Relaxed structures: Sn2Ge2SSe3

In Sn2Ge2SSe3, every Ge atom was replaced by Cd or Pb. Each began in the structure of Sn2Ge2SSe3, and the atoms and the lattice relaxed within its symmetry.

Sn2Ge2SSe3 (R3m), relaxed in revTPSS (VASP) (doubtful: it relaxed to a cell whose proportions differ from the given one's by over 8%):
{"group": "R3m", "cell": {"a": 4.045, "c": 40.636}, "sites": [["Ge", "3a", 0, 0, 0.2484], ["Ge", "3a", 0, 0, 0.503], ["S", "3a", 0, 0, 0.1281], ["Se", "3a", 0, 0, 0.3746], ["Se", "3a", 0, 0, 0.6168], ["Se", "3a", 0, 0, 0.871], ["Sn", "3a", 0, 0, 0.0002], ["Sn", "3a", 0, 0, 0.758]]}

Sn2Ge2SSe3 (R3m), relaxed in HSEsol (our DFT code):
{"group": "R3m", "cell": {"a": 3.995, "c": 41.256}, "sites": [["Ge", "3a", 0, 0, 0.2497], ["Ge", "3a", 0, 0, 0.5042], ["S", "3a", 0, 0, 0.1267], ["Se", "3a", 0, 0, 0.3733], ["Se", "3a", 0, 0, 0.6156], ["Se", "3a", 0, 0, 0.87], ["Sn", "3a", 0, 0, 0.0015], ["Sn", "3a", 0, 0, 0.759]]}

Sn2Cd2SSe3 (R3m), relaxed in r2SCAN (our DFT code):
{"group": "R3m", "cell": {"a": 4.107, "c": 40.077}, "sites": [["Cd", "3a", 0, 0, 0.2463], ["Cd", "3a", 0, 0, 0.4997], ["S", "3a", 0, 0, 0.1303], ["Se", "3a", 0, 0, 0.3769], ["Se", "3a", 0, 0, 0.6202], ["Se", "3a", 0, 0, 0.8737], ["Sn", "3a", 0, 0, 0.7549], ["Sn", "3a", 0, 0, 0.998]]}

Sn2Cd2SSe3 (R3m), relaxed in PBEsol (our DFT code):
{"group": "R3m", "cell": {"a": 4.064, "c": 39.556}, "sites": [["Cd", "3a", 0, 0, 0.2463], ["Cd", "3a", 0, 0, 0.4998], ["S", "3a", 0, 0, 0.1303], ["Se", "3a", 0, 0, 0.3769], ["Se", "3a", 0, 0, 0.6199], ["Se", "3a", 0, 0, 0.8735], ["Sn", "3a", 0, 0, 0.7552], ["Sn", "3a", 0, 0, 0.998]]}

Sn2Cd2SSe3 (R3m), relaxed in HSEsol (our DFT code):
{"group": "R3m", "cell": {"a": 4.061, "c": 39.564}, "sites": [["Cd", "3a", 0, 0, 0.5004], ["Cd", "3a", 0, 0, 0.7538], ["S", "3a", 0, 0, 0.8695], ["Se", "3a", 0, 0, 0.1263], ["Se", "3a", 0, 0, 0.38], ["Se", "3a", 0, 0, 0.623], ["Sn", "3a", 0, 0, 0.0021], ["Sn", "3a", 0, 0, 0.245]]}

Sn2Cd2SSe3 (R3m), relaxed in HSE06 (our DFT code):
{"group": "R3m", "cell": {"a": 4.108, "c": 40.069}, "sites": [["Cd", "3a", 0, 0, 0.5006], ["Cd", "3a", 0, 0, 0.7538], ["S", "3a", 0, 0, 0.8695], ["Se", "3a", 0, 0, 0.1261], ["Se", "3a", 0, 0, 0.3797], ["Se", "3a", 0, 0, 0.6229], ["Sn", "3a", 0, 0, 0.0021], ["Sn", "3a", 0, 0, 0.2453]]}

Sn2Pb2SSe3 (R3m), relaxed in PBEsol (our DFT code):
{"group": "R3m", "cell": {"a": 4.222, "c": 41.405}, "sites": [["Pb", "3a", 0, 0, 0.2504], ["Pb", "3a", 0, 0, 0.4965], ["S", "3a", 0, 0, 0.1223], ["Se", "3a", 0, 0, 0.3766], ["Se", "3a", 0, 0, 0.6275], ["Se", "3a", 0, 0, 0.8732], ["Sn", "3a", 0, 0, 0.0021], ["Sn", "3a", 0, 0, 0.7515]]}

Sn2Pb2SSe3 (R3m), relaxed in revTPSS (VASP):
{"group": "R3m", "cell": {"a": 4.253, "c": 41.679}, "sites": [["Pb", "3a", 0, 0, 0.2504], ["Pb", "3a", 0, 0, 0.4964], ["S", "3a", 0, 0, 0.1223], ["Se", "3a", 0, 0, 0.3766], ["Se", "3a", 0, 0, 0.6275], ["Se", "3a", 0, 0, 0.8732], ["Sn", "3a", 0, 0, 0.0021], ["Sn", "3a", 0, 0, 0.7515]]}

Sn2Pb2SSe3 (R3m), relaxed in HSEsol (our DFT code):
{"group": "R3m", "cell": {"a": 4.221, "c": 41.402}, "sites": [["Pb", "3a", 0, 0, 0.5034], ["Pb", "3a", 0, 0, 0.7496], ["S", "3a", 0, 0, 0.8776], ["Se", "3a", 0, 0, 0.1267], ["Se", "3a", 0, 0, 0.3727], ["Se", "3a", 0, 0, 0.6235], ["Sn", "3a", 0, 0, 0.2485], ["Sn", "3a", 0, 0, 0.998]]}

Sn2Pb2SSe3 (R3m), relaxed in HSE06 (our DFT code):
{"group": "R3m", "cell": {"a": 4.266, "c": 42.272}, "sites": [["Pb", "3a", 0, 0, 0.2523], ["Pb", "3a", 0, 0, 0.4986], ["S", "3a", 0, 0, 0.1204], ["Se", "3a", 0, 0, 0.3746], ["Se", "3a", 0, 0, 0.6256], ["Se", "3a", 0, 0, 0.8717], ["Sn", "3a", 0, 0, 0.0037], ["Sn", "3a", 0, 0, 0.753]]}

Sn2Cd2SSe3 (R3m), held on the lattice of Sn2Ge2SSe3, relaxed in r2SCAN (our DFT code):
{"group": "R3m", "cell": {"a": 4.017, "c": 43.51}, "sites": [["Cd", "3a", 0, 0, 0.5033], ["Cd", "3a", 0, 0, 0.7574], ["S", "3a", 0, 0, 0.8654], ["Se", "3a", 0, 0, 0.1235], ["Se", "3a", 0, 0, 0.3775], ["Se", "3a", 0, 0, 0.6203], ["Sn", "3a", 0, 0, 0.0048], ["Sn", "3a", 0, 0, 0.2477]]}

Sn2Cd2SSe3 (R3m), held on the lattice of Sn2Ge2SSe3, relaxed in PBEsol (our DFT code) (doubtful: it relaxed to a cell whose proportions differ from the given one's by over 8%):
{"group": "R3m", "cell": {"a": 4.016, "c": 40.149}, "sites": [["Cd", "3a", 0, 0, 0.2462], ["Cd", "3a", 0, 0, 0.4998], ["S", "3a", 0, 0, 0.1304], ["Se", "3a", 0, 0, 0.377], ["Se", "3a", 0, 0, 0.62], ["Se", "3a", 0, 0, 0.8736], ["Sn", "3a", 0, 0, 0.7551], ["Sn", "3a", 0, 0, 0.998]]}

Sn2Cd2SSe3 (R3m), held on the lattice of Sn2Ge2SSe3, relaxed in HSEsol (our DFT code):
{"group": "R3m", "cell": {"a": 3.995, "c": 41.234}, "sites": [["Cd", "3a", 0, 0, 0.5007], ["Cd", "3a", 0, 0, 0.7544], ["S", "3a", 0, 0, 0.8688], ["Se", "3a", 0, 0, 0.1259], ["Se", "3a", 0, 0, 0.3797], ["Se", "3a", 0, 0, 0.6227], ["Sn", "3a", 0, 0, 0.0025], ["Sn", "3a", 0, 0, 0.2455]]}

Sn2Cd2SSe3 (R3m), held on the lattice of Sn2Ge2SSe3, relaxed in HSE06 (our DFT code):
{"group": "R3m", "cell": {"a": 4.026, "c": 42.706}, "sites": [["Cd", "3a", 0, 0, 0.243], ["Cd", "3a", 0, 0, 0.4965], ["S", "3a", 0, 0, 0.1338], ["Se", "3a", 0, 0, 0.3794], ["Se", "3a", 0, 0, 0.6226], ["Se", "3a", 0, 0, 0.8762], ["Sn", "3a", 0, 0, 0.7527], ["Sn", "3a", 0, 0, 0.9959]]}
